Relaxed structures from a DFT study of interstitial Ar in GaN (P63mc)

They can include metastable forms and reference structures, such as a clean host or a free molecule. Learned potentials proposed many of the starting structures, and made any amorphous part.

A periodic cell (ArGa70N70, charge +2), relaxed in r2SCAN:
141
Lattice="9.5516 5.5146 -5.1844 3.1839 11.0292 5.1844 11.1435 -2.7573 5.1844" pbc="T T T"
N 7.951 4.541 -3.164
N 11.155 4.593 -3.161
N 9.549 7.336 -3.229
Ga 9.557 3.644 -2.563
Ga 7.955 6.4 -2.6
Ga 11.139 6.433 -2.556
Ga 6.348 3.645 -2.548
N 7.94 6.414 -0.652
N 9.534 9.179 -0.655
N 1.603 0.88 -0.632
N 15.924 3.623 -0.647
N 6.349 3.668 -0.606
N 9.544 3.657 -0.626
N 12.744 3.653 -0.64
N 11.14 6.424 -0.596
N 14.33 6.415 -0.615
N 12.738 9.175 -0.609
N 11.137 11.934 -0.61
N 19.12 3.558 -0.542
N 12.821 14.595 -0.413
Ga 3.18 1.83 0.026
Ga 6.347 1.836 0.015
Ga 9.548 1.826 0
Ga 12.739 1.83 0.017
Ga 17.49 4.545 -0.005
Ga 4.76 4.59 0.018
Ga 7.952 4.582 -0.004
Ga 11.143 4.555 -0.028
Ga 14.333 4.558 -0.029
Ga 6.36 7.335 0.002
Ga 9.513 7.348 -0.036
Ga 12.737 7.338 -0.006
Ga 15.954 7.337 -0.042
Ga 7.935 10.078 0
Ga 11.118 10.089 -0.022
Ga 14.365 10.086 -0.029
Ga 12.759 12.752 0.089
N 11.142 4.539 1.916
N 14.344 4.542 1.914
N 17.512 4.57 1.943
N 19.11 7.338 1.941
N 9.492 7.361 1.904
N 15.98 7.355 1.898
N 11.102 10.121 1.928
N 14.376 10.123 1.922
N 15.925 12.871 1.948
N 4.785 -0.927 1.967
N 3.169 1.835 1.979
N 9.548 1.831 1.954
N 15.905 1.823 2.019
N 6.333 1.855 1.964
N 12.76 1.86 1.967
N 1.589 4.62 1.975
N 4.755 4.6 1.968
N 7.957 4.593 1.951
N 6.35 7.35 1.958
N 7.949 10.103 1.951
N 17.523 10.106 1.952
N 9.528 12.83 2.019
N 12.734 12.82 2.014
N 12.737 7.35 2.051
Ga 11.014 6.359 2.442
Ga 14.456 6.359 2.447
Ga 12.74 9.323 2.461
Ga 4.761 0.913 2.603
Ga 14.316 0.903 2.63
Ga 7.925 0.976 2.58
Ga 11.173 0.988 2.6
Ga 3.173 3.676 2.607
Ga 6.357 3.69 2.581
Ga 9.538 3.665 2.589
Ga 12.745 3.686 2.608
Ga 15.927 3.656 2.62
Ga 4.768 6.427 2.6
Ga 7.931 6.422 2.592
Ga 17.536 6.407 2.586
Ga 20.696 6.426 2.582
Ga 6.388 9.181 2.598
Ga 9.531 9.178 2.578
Ga 15.943 9.173 2.575
Ga 19.093 9.156 2.6
Ga 7.932 11.926 2.628
Ga 11.123 11.944 2.626
Ga 17.482 11.937 2.597
Ga 14.353 11.953 2.604
Ga 15.935 14.696 2.608
Ga 20.436 11.876 2.89
Ga 12.73 7.362 4.195
N 11.081 6.396 4.392
N 14.381 6.401 4.396
N 7.979 0.868 4.523
N 11.153 0.89 4.548
N 6.393 3.655 4.527
N 9.558 3.655 4.548
N 4.794 6.401 4.549
N 7.964 6.42 4.546
N 17.495 6.41 4.541
N 9.541 9.168 4.532
N 12.735 9.245 4.467
N 15.925 9.166 4.53
N 14.336 11.955 4.544
N 14.312 0.906 4.575
N 12.733 3.693 4.574
N 15.902 3.672 4.569
N 19.082 9.149 4.552
N 6.375 9.178 4.554
N 7.946 11.931 4.573
N 17.502 11.927 4.553
N 11.129 11.955 4.561
N 20.612 11.837 4.751
Ga 11.107 10.118 5.117
Ga 14.36 10.121 5.119
Ga 11.182 -0.956 5.192
Ga 9.557 1.811 5.176
Ga 12.734 1.842 5.208
Ga 7.97 4.583 5.181
Ga 11.125 4.604 5.185
Ga 14.332 4.615 5.199
Ga 6.376 7.338 5.183
Ga 9.562 7.331 5.158
Ga 15.902 7.333 5.164
Ga 7.962 10.097 5.2
Ga 17.508 10.089 5.197
Ga 20.66 9.998 5.279
Ga 4.829 10.103 5.284
Ga 22.285 12.695 5.278
Ga 19.05 12.849 5.282
Ar 12.726 6.874 6.494
N 9.561 7.345 7.136
N 15.904 7.353 7.142
N 17.502 10.101 7.15
N 11.071 10.185 7.073
N 14.4 10.199 7.078
N 11.122 4.642 7.18
N 14.326 4.664 7.192
Ga 12.737 9.54 7.577
Ga 12.729 3.702 7.81
Ga 9.556 9.179 7.781
Ga 15.917 9.189 7.79
Ga 14.562 6.397 8.091
N 12.759 8.026 8.559

A periodic cell (ArGa70N70, charge +1, atomic moments summing to 0.8 μB), relaxed in r2SCAN:
141
Lattice="9.5516 5.5146 -5.1844 3.1839 11.0292 5.1844 11.1435 -2.7573 5.1844" pbc="T T T"
N 7.968 4.601 -3.235
N 11.14 4.619 -3.241
N 9.57 7.34 -3.24
Ga 6.378 3.683 -2.605
Ga 9.552 3.675 -2.595
Ga 7.957 6.436 -2.595
Ga 11.033 6.371 -2.436
N 12.669 7.314 -2.195
Ga 3.18 1.836 -1.136
N 1.558 0.9 -0.78
N 15.927 3.692 -0.661
N 11.161 11.947 -0.661
N 6.347 3.664 -0.64
N 9.542 3.67 -0.638
N 12.735 3.705 -0.645
N 7.949 6.428 -0.638
N 9.576 9.177 -0.646
N 11.064 6.389 -0.482
N 14.414 6.391 -0.41
N 12.742 9.288 -0.41
Ga 12.708 1.861 -0.057
Ga 7.965 10.076 -0.057
Ga 6.367 1.813 -0.029
Ga 9.543 1.843 0.01
Ga 4.753 4.609 -0.029
Ga 7.947 4.589 0.003
Ga 17.522 4.604 -0.005
Ga 6.367 7.344 0.009
Ga 12.732 7.352 0.02
Ga 12.748 12.873 -0.006
Ga 14.341 4.543 0.076
Ga 11.127 4.557 0.062
Ga 9.508 7.36 0.062
Ga 15.978 7.373 0.083
Ga 11.104 10.149 0.076
Ga 14.374 10.152 0.084
Ar 3.748 2.166 0.981
N 4.762 -0.866 1.946
N 12.674 1.882 1.878
N 15.984 1.882 1.875
N 1.631 4.557 1.947
N 17.521 4.604 1.945
N 7.965 10.037 1.877
N 9.621 12.902 1.876
N 12.747 12.873 1.945
N 6.332 1.808 1.976
N 9.54 1.843 1.959
N 4.731 4.581 1.976
N 7.935 4.583 1.96
N 11.125 4.582 2
N 14.324 4.565 2.009
N 6.365 7.343 1.959
N 9.529 7.345 2.001
N 12.727 7.349 1.983
N 15.942 7.368 2.018
N 19.13 7.351 1.962
N 11.115 10.124 2.008
N 14.351 10.124 2.018
N 17.519 10.116 1.975
N 15.931 12.893 1.962
Ga 14.329 1.1 2.371
Ga 8.115 11.861 2.371
Ga 7.958 0.927 2.602
Ga 11.134 0.928 2.581
Ga 6.345 3.665 2.61
Ga 9.528 3.672 2.617
Ga 12.714 3.682 2.626
Ga 15.944 3.691 2.603
Ga 4.781 6.43 2.602
Ga 7.942 6.417 2.617
Ga 11.134 6.43 2.606
Ga 14.326 6.43 2.587
Ga 17.534 6.43 2.592
Ga 20.72 6.42 2.587
Ga 6.369 9.181 2.58
Ga 9.545 9.172 2.625
Ga 12.731 9.193 2.587
Ga 15.935 9.201 2.633
Ga 19.113 9.192 2.593
Ga 11.168 11.963 2.602
Ga 14.335 11.972 2.592
Ga 17.516 11.958 2.593
Ga 15.919 14.737 2.587
Ga 4.87 0.831 2.869
Ga 3.155 3.803 2.87
N 14.321 1.032 4.289
N 8.054 11.887 4.29
N 9.564 -1.828 4.54
N 11.163 0.916 4.536
N 14.319 6.425 4.538
N 17.515 6.413 4.531
N 3.199 9.197 4.539
N 6.375 9.209 4.536
N 12.724 9.188 4.538
N 14.311 11.962 4.531
N 20.725 11.965 4.504
N 7.982 0.93 4.558
N 6.366 3.675 4.57
N 9.547 3.675 4.565
N 12.729 3.668 4.57
N 15.924 3.682 4.551
N 4.796 6.447 4.557
N 7.956 6.431 4.565
N 11.139 6.431 4.56
N 9.542 9.19 4.57
N 15.923 9.193 4.587
N 19.115 9.192 4.559
N 11.151 11.95 4.551
N 17.517 11.958 4.559
Ga 15.919 7.322 5.142
Ga 14.3 10.126 5.142
Ga 20.734 10.139 5.12
Ga 19.147 12.887 5.12
Ga 11.17 -0.92 5.167
Ga 9.576 1.838 5.191
Ga 12.767 1.816 5.156
Ga 7.961 4.597 5.204
Ga 11.14 4.596 5.192
Ga 14.324 4.595 5.183
Ga 6.379 7.375 5.191
Ga 9.549 7.351 5.192
Ga 12.736 7.354 5.173
Ga 4.788 10.134 5.166
Ga 7.956 10.149 5.155
Ga 11.141 10.109 5.183
Ga 17.519 10.115 5.163
Ga 22.306 12.879 5.178
N 11.149 4.592 7.143
N 14.33 4.581 7.136
N 15.912 7.293 7.087
N 9.551 7.361 7.143
N 12.747 7.361 7.125
N 11.132 10.121 7.136
N 14.27 10.135 7.087
N 17.51 10.111 7.173
Ga 15.772 9.108 7.611
Ga 11.158 6.442 7.745
Ga 12.741 3.663 7.755
Ga 14.315 6.41 7.771
Ga 9.542 9.203 7.755
Ga 12.708 9.193 7.772

A periodic cell (ArGa70N70), relaxed in r2SCAN:
141
Lattice="9.5516 5.5146 -5.1844 3.1839 11.0292 5.1844 11.1435 -2.7573 5.1844" pbc="T T T"
N 7.953 4.597 -3.254
N 11.178 4.612 -3.161
N 9.584 7.374 -3.17
Ga 6.372 3.674 -2.614
Ga 9.539 3.674 -2.634
Ga 7.954 6.427 -2.633
Ga 11.161 6.446 -2.558
N 12.74 3.642 -0.66
N 9.536 3.651 -0.67
N 7.941 6.42 -0.671
N 9.54 9.212 -0.658
N 1.596 0.92 -0.615
N 6.367 3.659 -0.644
N 15.939 3.655 -0.642
N 11.143 6.43 -0.601
N 14.334 6.427 -0.633
N 12.736 9.196 -0.632
N 11.142 11.971 -0.636
N 19.116 3.863 -0.434
N 12.886 14.634 -0.393
Ga 11.136 4.546 -0.069
Ga 14.332 4.553 -0.058
Ga 9.508 7.371 -0.073
Ga 15.953 7.382 -0.073
Ga 3.185 1.839 0.02
Ga 6.369 1.826 -0.003
Ga 9.547 1.82 -0.013
Ga 12.718 1.813 0.007
Ga 4.782 4.579 -0.005
Ga 7.957 4.587 -0.029
Ga 6.365 7.346 -0.01
Ga 12.742 7.357 -0.032
Ga 7.94 10.103 0.007
Ga 11.122 10.131 -0.043
Ga 14.36 10.115 -0.049
Ga 17.48 4.641 0.058
Ga 12.759 12.812 0.071
N 6.376 1.831 1.95
N 9.55 1.817 1.941
N 11.129 4.515 1.869
N 14.329 4.524 1.877
N 4.779 4.596 1.947
N 7.966 4.596 1.927
N 6.354 7.353 1.946
N 9.471 7.383 1.861
N 15.993 7.391 1.862
N 19.111 7.357 1.941
N 11.097 10.135 1.903
N 14.377 10.136 1.897
N 17.518 10.113 1.943
N 15.933 12.866 1.943
N 4.808 -0.929 1.958
N 3.196 1.844 1.975
N 12.728 1.826 1.958
N 15.888 1.834 2.017
N 1.605 4.629 1.957
N 17.477 4.613 1.998
N 12.737 7.35 1.986
N 7.944 10.108 1.959
N 9.538 12.834 2.017
N 12.736 12.823 2.01
Ga 10.981 6.345 2.352
Ga 14.491 6.35 2.362
Ga 12.738 9.349 2.429
Ga 4.789 0.913 2.583
Ga 7.966 0.892 2.571
Ga 11.141 0.904 2.593
Ga 14.307 0.902 2.618
Ga 9.532 3.647 2.574
Ga 3.188 3.691 2.584
Ga 6.377 3.679 2.557
Ga 12.729 3.669 2.574
Ga 15.914 3.66 2.618
Ga 4.763 6.438 2.58
Ga 7.932 6.428 2.58
Ga 17.533 6.447 2.605
Ga 20.704 6.465 2.586
Ga 6.352 9.19 2.59
Ga 9.537 9.186 2.577
Ga 15.935 9.194 2.582
Ga 19.109 9.192 2.591
Ga 7.936 11.937 2.618
Ga 11.128 11.944 2.633
Ga 17.526 11.949 2.585
Ga 14.355 11.954 2.61
Ga 15.949 14.693 2.587
Ga 20.617 11.925 2.87
Ga 12.735 7.338 4.053
N 11.022 6.379 4.264
N 14.453 6.385 4.273
N 12.739 9.217 4.4
N 7.961 0.931 4.515
N 11.175 0.957 4.546
N 6.383 3.691 4.501
N 9.543 3.663 4.527
N 12.741 3.717 4.535
N 4.79 6.422 4.532
N 7.959 6.435 4.534
N 6.403 9.195 4.548
N 9.572 9.173 4.531
N 15.912 9.178 4.537
N 19.082 9.164 4.549
N 17.481 11.938 4.542
N 14.322 0.915 4.565
N 15.919 3.66 4.561
N 17.506 6.43 4.553
N 7.953 11.941 4.566
N 11.14 11.91 4.574
N 14.322 11.914 4.557
N 20.552 11.866 4.783
Ga 11.112 4.611 5.141
Ga 9.577 7.329 5.149
Ga 22.288 12.891 5.085
Ga 9.557 1.83 5.173
Ga 12.749 1.878 5.185
Ga 7.966 4.6 5.172
Ga 14.354 4.622 5.154
Ga 15.894 7.338 5.162
Ga 6.372 7.355 5.175
Ga 7.99 10.099 5.185
Ga 11.168 10.062 5.187
Ga 14.31 10.067 5.187
Ga 17.502 10.101 5.187
Ga 11.189 -0.859 5.255
Ga 4.851 10.128 5.27
Ga 20.664 10.051 5.262
Ga 19.033 12.865 5.266
Ar 12.729 6.672 6.138
N 11.124 4.634 7.141
N 14.341 4.645 7.147
N 9.597 7.326 7.128
N 15.875 7.337 7.141
N 11.183 10.07 7.139
N 14.3 10.081 7.146
N 17.492 10.098 7.147
Ga 12.735 3.721 7.773
Ga 9.587 9.163 7.773
Ga 15.897 9.175 7.794
Ga 12.743 9.234 7.983
Ga 14.407 6.419 8.06
N 12.734 7.373 8.303

A periodic cell (ArGa36N36, charge +2), relaxed in r2SCAN:
73
Lattice="9.5516 0 0 4.7758 8.2719 0 0 0 10.3689" pbc="T T T"
Ga 9.539 1.73 0.04
Ga 3.173 1.757 0.01
Ga 4.817 4.605 0.011
Ga 7.87 4.618 0.04
Ga 11.145 4.585 0.024
Ga 6.36 7.334 0.003
Ga 9.49 7.362 0.009
Ga 12.779 7.363 0.009
N 3.169 1.748 1.937
N 4.822 4.602 1.936
N 9.482 7.364 1.936
N 12.779 7.367 1.935
N 6.355 1.815 1.96
N 9.543 1.75 1.959
N 7.891 4.608 1.961
N 11.151 4.585 2.033
N 6.358 7.33 1.958
Ga 3.328 3.56 2.428
Ga 9.432 3.592 2.371
Ga 11.13 6.597 2.426
Ga 1.581 0.874 2.624
Ga 4.766 0.899 2.621
Ga 7.942 0.902 2.626
Ga 6.355 3.647 2.627
Ga 4.779 6.421 2.61
Ga 7.931 6.423 2.624
Ga 11.214 4.621 4.043
N 3.242 3.624 4.4
N 9.489 3.624 4.356
N 11.141 6.487 4.398
N 1.582 0.904 4.57
N 4.759 0.893 4.564
N 7.941 0.893 4.568
N 6.351 3.647 4.569
N 4.768 6.412 4.557
N 7.956 6.406 4.57
Ga 3.172 1.836 5.172
Ga 6.349 1.809 5.196
Ga 9.527 1.808 5.16
Ga 4.75 4.574 5.171
Ga 7.936 4.563 5.16
Ga 6.36 7.332 5.196
Ga 9.557 7.32 5.171
Ga 12.719 7.315 5.17
Ar 10.67 4.304 6.202
N 3.158 1.845 7.139
N 6.344 1.807 7.137
N 4.745 4.569 7.133
N 6.357 7.33 7.136
N 9.559 7.302 7.138
N 12.714 7.314 7.132
N 9.526 1.847 7.153
N 7.969 4.544 7.153
Ga 1.571 0.894 7.77
Ga 4.756 0.89 7.76
Ga 7.933 0.887 7.758
Ga 6.341 3.644 7.758
Ga 4.769 6.413 7.77
Ga 7.942 6.404 7.77
N 11.179 4.599 7.936
Ga 11.145 6.574 7.949
Ga 3.318 3.584 7.951
Ga 9.323 3.529 8.104
N 1.579 0.893 9.716
N 4.767 0.9 9.707
N 7.944 0.904 9.707
N 6.356 3.648 9.708
N 4.774 6.417 9.714
N 7.944 6.414 9.716
N 3.212 3.635 9.88
N 11.136 6.46 9.878
N 9.493 3.63 9.979
Ga 6.355 1.816 10.367

A periodic cell (ArGa36N36, charge +1, atomic moments summing to 0.8 μB), relaxed in r2SCAN:
73
Lattice="9.5516 0 0 4.7758 8.2719 0 0 0 10.3689" pbc="T T T"
Ga 3.173 1.854 0.034
Ga 4.762 4.611 0.032
Ga 7.949 4.631 0.024
Ga 11.135 4.612 0.033
Ga 6.376 7.358 0.023
Ga 9.524 7.359 0.022
Ga 7.945 0.934 1.412
N 6.274 1.894 1.729
N 9.629 1.904 1.702
N 12.719 7.297 1.756
N 3.173 1.851 1.978
N 4.762 4.616 1.974
N 7.945 4.6 1.972
N 11.131 4.618 1.977
N 6.349 7.371 1.97
N 9.539 7.368 1.969
Ga 4.793 0.947 2.566
Ga 1.546 0.953 2.56
Ga 3.171 3.692 2.593
Ga 6.35 3.655 2.565
Ga 9.543 3.658 2.56
Ga 7.944 6.446 2.596
Ga 4.732 6.473 2.569
Ga 11.156 6.474 2.57
Ar 8.026 1.105 3.561
N 4.803 0.946 4.542
N 1.531 0.953 4.544
N 6.361 3.64 4.547
N 9.536 3.635 4.548
N 3.173 3.691 4.533
N 7.947 6.445 4.537
N 4.729 6.476 4.543
N 11.16 6.472 4.542
Ga 3.171 1.853 5.143
Ga 4.763 4.609 5.147
Ga 11.132 4.607 5.147
Ga 7.949 4.601 5.158
Ga 6.351 7.37 5.158
Ga 9.541 7.368 5.161
Ga 6.237 1.908 5.432
Ga 12.717 7.24 5.408
Ga 9.652 1.909 5.459
N 7.926 0.905 5.646
N 3.168 1.856 7.092
N 4.755 4.605 7.098
N 7.944 4.614 7.107
N 11.135 4.604 7.096
N 6.359 7.359 7.107
N 9.529 7.36 7.109
N 6.269 1.899 7.373
N 9.619 1.897 7.388
N 12.72 7.266 7.359
Ga 1.656 0.893 7.791
Ga 4.686 0.897 7.791
Ga 7.943 0.927 7.763
Ga 3.168 3.687 7.761
Ga 6.345 3.769 7.79
Ga 9.543 3.774 7.791
Ga 4.824 6.402 7.789
Ga 7.944 6.444 7.769
Ga 11.065 6.401 7.79
N 1.657 0.888 9.707
N 4.698 0.893 9.711
N 3.173 3.69 9.73
N 6.357 3.775 9.711
N 9.541 3.781 9.709
N 4.833 6.411 9.712
N 7.95 6.448 9.727
N 11.069 6.414 9.713
N 7.951 0.934 9.778
Ga 6.212 1.939 10.145
Ga 9.691 1.94 10.128
Ga 12.728 7.201 10.164

A periodic cell (ArGa36N36, charge +1, atomic moments summing to 0.8 μB), relaxed in r2SCAN:
73
Lattice="9.5516 0 0 4.7758 8.2719 0 0 0 10.3689" pbc="T T T"
Ga 9.553 1.857 0.039
Ga 4.778 4.634 0.029
Ga 7.962 4.613 0.039
Ga 11.141 4.612 0.037
Ga 6.35 7.36 0.027
Ga 12.754 7.362 0.029
Ga 4.773 0.933 1.424
N 6.473 1.916 1.685
N 3.118 1.886 1.762
N 9.548 7.299 1.766
N 9.562 1.854 1.983
N 4.776 4.602 1.977
N 7.965 4.621 1.982
N 11.148 4.614 1.979
N 6.366 7.369 1.974
N 12.729 7.375 1.976
Ga 1.625 0.944 2.578
Ga 7.935 0.961 2.558
Ga 3.185 3.656 2.576
Ga 6.377 3.662 2.56
Ga 9.555 3.695 2.599
Ga 4.771 6.447 2.604
Ga 7.982 6.476 2.574
Ga 11.114 6.471 2.574
Ar 4.994 1.096 3.574
N 1.621 0.943 4.548
N 9.554 3.695 4.54
N 4.772 6.447 4.544
N 7.981 6.471 4.545
N 11.104 6.478 4.549
N 7.912 0.959 4.551
N 3.189 3.643 4.553
N 6.363 3.638 4.554
Ga 9.549 1.857 5.151
Ga 4.775 4.603 5.166
Ga 7.958 4.609 5.15
Ga 11.144 4.612 5.156
Ga 6.366 7.367 5.17
Ga 12.727 7.373 5.162
Ga 3.063 1.904 5.419
Ga 9.535 7.242 5.41
Ga 6.484 1.919 5.478
N 4.726 0.902 5.645
N 9.548 1.86 7.1
N 4.769 4.617 7.115
N 7.962 4.607 7.1
N 11.135 4.608 7.106
N 6.356 7.364 7.119
N 12.737 7.362 7.111
N 3.095 1.902 7.368
N 6.446 1.899 7.401
N 9.547 7.267 7.364
Ga 1.517 0.903 7.799
Ga 4.766 0.928 7.763
Ga 8.039 0.893 7.798
Ga 9.548 3.691 7.766
Ga 3.172 3.768 7.797
Ga 6.37 3.781 7.797
Ga 4.77 6.448 7.774
Ga 7.892 6.403 7.796
Ga 11.203 6.406 7.795
N 1.531 0.899 9.722
N 8.039 0.89 9.712
N 9.552 3.693 9.735
N 3.185 3.773 9.721
N 6.368 3.787 9.711
N 7.896 6.416 9.72
N 11.211 6.413 9.72
N 4.775 6.451 9.733
N 4.775 0.936 9.786
Ga 6.514 1.942 10.118
Ga 3.042 1.942 10.171
Ga 9.553 7.204 10.17

A periodic cell (ArGa36N36), relaxed in r2SCAN:
73
Lattice="9.5516 0 0 4.7758 8.2719 0 0 0 10.3689" pbc="T T T"
Ga 7.99 4.594 0.021
Ga 12.772 7.353 0.013
Ar 3.438 1.97 0.94
N 6.346 1.803 1.958
N 9.621 1.812 1.959
N 4.753 4.564 1.958
N 7.981 4.587 1.959
N 11.207 4.557 1.959
N 12.76 7.346 1.951
N 6.398 7.397 1.959
N 9.567 7.396 1.958
Ga 7.984 0.917 2.563
Ga 6.374 3.66 2.566
Ga 9.585 3.662 2.575
Ga 4.804 6.426 2.562
Ga 7.98 6.439 2.574
Ga 11.162 6.425 2.555
Ga 1.566 0.885 2.831
Ga 4.858 0.867 2.87
Ga 3.199 3.744 2.87
N 3.198 1.826 3.159
N 7.988 0.907 4.508
N 6.404 3.676 4.517
N 9.57 3.673 4.526
N 4.798 6.434 4.508
N 7.983 6.421 4.527
N 11.177 6.433 4.502
N 1.483 0.837 4.792
N 4.934 0.84 4.822
N 3.214 3.823 4.822
Ga 3.2 1.828 5.08
Ga 6.478 1.865 5.202
Ga 9.505 1.856 5.207
Ga 4.873 4.648 5.201
Ga 7.985 4.591 5.181
Ga 11.104 4.647 5.201
Ga 6.378 7.274 5.208
Ga 9.594 7.261 5.202
Ga 12.763 7.349 5.168
N 6.47 1.879 7.125
N 9.504 1.874 7.137
N 4.882 4.632 7.125
N 7.981 4.586 7.143
N 11.08 4.636 7.122
N 9.573 7.247 7.123
N 6.395 7.263 7.138
N 12.759 7.345 7.142
N 3.202 1.829 7.176
Ga 4.938 0.827 7.514
Ga 3.203 3.835 7.512
Ga 1.48 0.835 7.565
Ga 7.983 0.909 7.821
Ga 6.41 3.678 7.815
Ga 9.555 3.681 7.812
Ga 4.798 6.428 7.821
Ga 7.984 6.403 7.814
Ga 11.171 6.428 7.823
Ga 3.228 1.848 9.178
N 1.575 0.891 9.537
N 4.914 0.851 9.459
N 3.213 3.804 9.459
N 8.007 0.921 9.764
N 6.392 3.669 9.763
N 9.587 3.675 9.758
N 4.82 6.443 9.763
N 7.993 6.436 9.758
N 11.176 6.432 9.763
Ga 6.372 1.806 10.342
Ga 4.77 4.585 10.342
Ga 11.214 4.573 10.346
Ga 9.584 7.395 10.345
Ga 9.63 1.825 10.361
Ga 6.412 7.401 10.36

A periodic cell (ArGa36N36, charge +2), relaxed in HSE06:
73
Lattice="9.5516 0 0 4.7758 8.2719 0 0 0 10.3689" pbc="T T T"
Ga 4.807 4.422 0.031
Ga 11.121 4.421 0.031
Ga 6.444 7.313 0.043
Ga 9.488 7.313 0.042
Ga 12.742 7.123 0.17
N 3.184 1.796 1.944
N 6.347 1.796 1.893
N 9.574 1.796 1.892
N 7.96 4.556 1.945
N 4.78 4.471 1.952
N 11.142 4.471 1.952
N 6.425 7.331 1.952
N 9.496 7.331 1.951
N 12.737 7.274 2.128
Ga 7.96 1.001 2.468
Ga 4.932 6.288 2.477
Ga 10.992 6.289 2.478
Ga 1.608 0.883 2.587
Ga 4.761 0.882 2.586
Ga 3.185 3.614 2.631
Ga 6.383 3.623 2.585
Ga 9.539 3.623 2.585
Ga 7.961 6.385 2.633
Ga 12.742 7.334 4.174
N 4.852 6.388 4.403
N 11.081 6.39 4.403
N 1.608 0.901 4.534
N 4.77 0.902 4.532
N 7.965 0.957 4.454
N 6.37 3.679 4.53
N 9.561 3.679 4.532
N 3.189 3.686 4.584
N 7.966 6.425 4.577
Ga 6.341 1.845 5.099
Ga 9.588 1.844 5.1
Ga 3.189 1.837 5.183
Ga 4.792 4.61 5.189
Ga 7.966 4.582 5.174
Ga 11.138 4.611 5.19
Ga 6.357 7.337 5.167
Ga 9.575 7.338 5.168
Ar 12.743 6.873 6.438
N 3.184 1.865 7.13
N 6.299 1.927 7.06
N 9.619 1.924 7.062
N 7.961 4.603 7.126
N 6.341 7.362 7.146
N 9.583 7.365 7.147
N 4.768 4.702 7.191
N 11.153 4.706 7.193
Ga 7.958 1.245 7.514
Ga 7.964 6.438 7.747
Ga 1.607 0.932 7.755
Ga 4.762 0.934 7.756
Ga 3.184 3.706 7.779
Ga 6.345 3.739 7.759
Ga 9.577 3.739 7.76
Ga 4.946 6.458 8.095
Ga 10.985 6.471 8.095
N 12.732 8.002 8.516
N 1.612 0.847 9.699
N 4.766 0.847 9.7
N 3.189 3.61 9.724
N 6.401 3.569 9.698
N 9.528 3.568 9.7
N 7.966 6.361 9.697
N 7.965 0.645 9.802
N 4.85 6.296 9.969
N 11.084 6.294 9.965
Ga 6.347 1.731 10.316
Ga 9.583 1.731 10.316
Ga 3.188 1.783 10.36
Ga 7.965 4.525 10.359

A periodic cell (ArGa36N36, charge +1, net moment 1 μB), relaxed in HSE06:
73
Lattice="9.5516 0 0 4.7758 8.2719 0 0 0 10.3689" pbc="T T T"
Ga 7.962 4.602 0.02
Ga 12.749 7.366 0.013
Ar 3.793 2.194 1.012
N 6.338 1.805 1.982
N 9.571 1.834 1.957
N 4.729 4.591 1.982
N 7.954 4.595 1.962
N 11.168 4.573 1.966
N 6.37 7.377 1.957
N 9.541 7.39 1.964
N 12.738 7.357 1.957
Ga 7.961 0.923 2.581
Ga 6.356 3.673 2.582
Ga 9.549 3.677 2.588
Ga 4.777 6.439 2.581
Ga 7.956 6.436 2.587
Ga 11.145 6.439 2.563
Ga 1.484 0.86 2.743
Ga 4.875 0.822 2.87
Ga 3.148 3.817 2.871
N 3.117 1.803 2.986
N 7.979 0.923 4.529
N 6.381 3.689 4.532
N 9.552 3.689 4.538
N 7.967 6.434 4.538
N 11.16 6.449 4.514
N 4.785 6.456 4.53
N 1.542 0.895 4.714
N 4.863 0.882 4.79
N 3.192 3.779 4.791
Ga 3.196 1.85 5.174
Ga 6.452 1.879 5.21
Ga 9.515 1.873 5.205
Ga 7.963 4.602 5.192
Ga 4.849 4.655 5.211
Ga 11.085 4.655 5.215
Ga 6.375 7.311 5.205
Ga 9.569 7.279 5.214
Ga 12.746 7.364 5.186
N 6.44 1.881 7.131
N 9.507 1.874 7.136
N 4.847 4.643 7.132
N 7.957 4.598 7.15
N 11.072 4.644 7.129
N 6.373 7.301 7.136
N 9.555 7.272 7.128
N 12.735 7.357 7.149
N 3.183 1.842 7.221
Ga 4.917 0.839 7.567
Ga 1.468 0.851 7.63
Ga 3.182 3.845 7.566
Ga 7.968 0.92 7.809
Ga 6.382 3.688 7.814
Ga 9.536 3.692 7.808
Ga 4.777 6.447 7.809
Ga 7.962 6.418 7.808
Ga 11.15 6.441 7.825
Ga 3.195 1.85 9.267
N 4.878 0.863 9.499
N 3.183 3.802 9.498
N 1.576 0.914 9.616
N 7.994 0.929 9.753
N 6.362 3.676 9.768
N 9.56 3.688 9.755
N 7.97 6.443 9.755
N 11.155 6.443 9.767
N 4.797 6.465 9.753
Ga 6.382 1.814 10.344
Ga 4.76 4.627 10.344
Ga 9.558 7.391 10.349
Ga 9.595 1.848 10.366
Ga 11.175 4.588 10.35
Ga 6.393 7.392 10.366
